Relaxed structures: Pd8Te

A uniaxial stress strained Pd8Te along [001]. Positive strain is tensile. The atoms and the rest of the lattice relaxed, so that the only stress is the imposed one.

Pd8Te (I4/mmm), relaxed in HSE06:
{"group": "I4/mmm", "cell": {"a": 8.231, "c": 4.111}, "sites": [["Pd", "8h", 0.1674, 0.1674, 0.5], ["Pd", "8i", 0, 0.3318, 0], ["Te", "2a", 0, 0, 0]]}

Pd8Te (I4/mmm), -2% uniaxial strain along [001], relaxed in r2SCAN:
{"group": "I4/mmm", "cell": {"a": 8.393, "c": 3.971}, "sites": [["Pd", "8h", 0.1684, 0.1684, 0.5], ["Pd", "8i", 0, 0.335, 0], ["Te", "2a", 0, 0, 0]]}

Pd8Te (I4/mmm), -2% uniaxial strain along [001], relaxed in PBEsol:
{"group": "I4/mmm", "cell": {"a": 8.35, "c": 3.911}, "sites": [["Pd", "8h", 0.1684, 0.1684, 0.5], ["Pd", "8i", 0, 0.3351, 0], ["Te", "2a", 0, 0, 0]]}

Pd8Te (I4/mmm), -2% uniaxial strain along [001], relaxed in HSE06:
{"group": "I4/mmm", "cell": {"a": 8.304, "c": 4.029}, "sites": [["Pd", "8h", 0.1672, 0.1672, 0.5], ["Pd", "8i", 0, 0.3327, 0], ["Te", "2a", 0, 0, 0]]}

Pd8Te (I4/mmm), -1% uniaxial strain along [001], relaxed in r2SCAN:
{"group": "I4/mmm", "cell": {"a": 8.355, "c": 4.011}, "sites": [["Pd", "8h", 0.1685, 0.1685, 0.5], ["Pd", "8i", 0, 0.3346, 0], ["Te", "2a", 0, 0, 0]]}

Pd8Te (I4/mmm), -1% uniaxial strain along [001], relaxed in PBEsol:
{"group": "I4/mmm", "cell": {"a": 8.312, "c": 3.95}, "sites": [["Pd", "8h", 0.1685, 0.1685, 0.5], ["Pd", "8i", 0, 0.3348, 0], ["Te", "2a", 0, 0, 0]]}

Pd8Te (I4/mmm), -1% uniaxial strain along [001], relaxed in HSE06:
{"group": "I4/mmm", "cell": {"a": 8.266, "c": 4.07}, "sites": [["Pd", "8h", 0.1673, 0.1673, 0.5], ["Pd", "8i", 0, 0.3322, 0], ["Te", "2a", 0, 0, 0]]}

Pd8Te (I4/mmm), +1% uniaxial strain along [001], relaxed in r2SCAN:
{"group": "I4/mmm", "cell": {"a": 8.283, "c": 4.092}, "sites": [["Pd", "8h", 0.1686, 0.1686, 0.5], ["Pd", "8i", 0, 0.334, 0], ["Te", "2a", 0, 0, 0]]}

Pd8Te (I4/mmm), +1% uniaxial strain along [001], relaxed in PBEsol:
{"group": "I4/mmm", "cell": {"a": 8.24, "c": 4.03}, "sites": [["Pd", "8h", 0.1687, 0.1687, 0.5], ["Pd", "8i", 0, 0.3342, 0], ["Te", "2a", 0, 0, 0]]}

Pd8Te (I4/mmm), +1% uniaxial strain along [001], relaxed in HSE06:
{"group": "I4/mmm", "cell": {"a": 8.2, "c": 4.153}, "sites": [["Pd", "8h", 0.1675, 0.1675, 0.5], ["Pd", "8i", 0, 0.3313, 0], ["Te", "2a", 0, 0, 0]]}

Pd8Te (I4/mmm), +2% uniaxial strain along [001], relaxed in r2SCAN:
{"group": "I4/mmm", "cell": {"a": 8.249, "c": 4.133}, "sites": [["Pd", "8h", 0.1686, 0.1686, 0.5], ["Pd", "8i", 0, 0.3336, 0], ["Te", "2a", 0, 0, 0]]}

Pd8Te (I4/mmm), +2% uniaxial strain along [001], relaxed in PBEsol:
{"group": "I4/mmm", "cell": {"a": 8.207, "c": 4.07}, "sites": [["Pd", "8h", 0.1687, 0.1687, 0.5], ["Pd", "8i", 0, 0.3339, 0], ["Te", "2a", 0, 0, 0]]}

Pd8Te (I4/mmm), +2% uniaxial strain along [001], relaxed in HSE06:
{"group": "I4/mmm", "cell": {"a": 8.171, "c": 4.194}, "sites": [["Pd", "8h", 0.1675, 0.1675, 0.5], ["Pd", "8i", 0, 0.3309, 0], ["Te", "2a", 0, 0, 0]]}

Pd8Te (I4/mmm), +2% uniaxial strain along [001], other dimensions held, relaxed in r2SCAN:
{"group": "I4/mmm", "cell": {"a": 8.318, "c": 4.133}, "sites": [["Pd", "8h", 0.1687, 0.1687, 0.5], ["Pd", "8i", 0, 0.3338, 0], ["Te", "2a", 0, 0, 0]]}

Pd8Te (I4/mmm), +2% uniaxial strain along [001], other dimensions held, relaxed in PBEsol:
{"group": "I4/mmm", "cell": {"a": 8.275, "c": 4.07}, "sites": [["Pd", "8h", 0.1688, 0.1688, 0.5], ["Pd", "8i", 0, 0.3341, 0], ["Te", "2a", 0, 0, 0]]}

Pd8Te (I4/mmm), +2% uniaxial strain along [001], other dimensions held, relaxed in HSE06:
{"group": "I4/mmm", "cell": {"a": 8.231, "c": 4.194}, "sites": [["Pd", "8h", 0.1675, 0.1675, 0.5], ["Pd", "8i", 0, 0.3309, 0], ["Te", "2a", 0, 0, 0]]}
